Relaxed structures: AlIn3As4

In AlIn3As4, every In atom was replaced by B or Ga. Each began in the structure of AlIn3As4, and the atoms and the lattice relaxed within its symmetry.

AlGa3As4 (P-43m), held on the lattice of AlIn3As4, relaxed in PBEsol (GPAW):
{"group": "P-43m", "cell": {"a": 5.973}, "sites": [["Al", "1a", 0, 0, 0], ["As", "4e", 0.2494, 0.2494, 0.7506], ["Ga", "3c", 0, 0.5, 0.5]]}
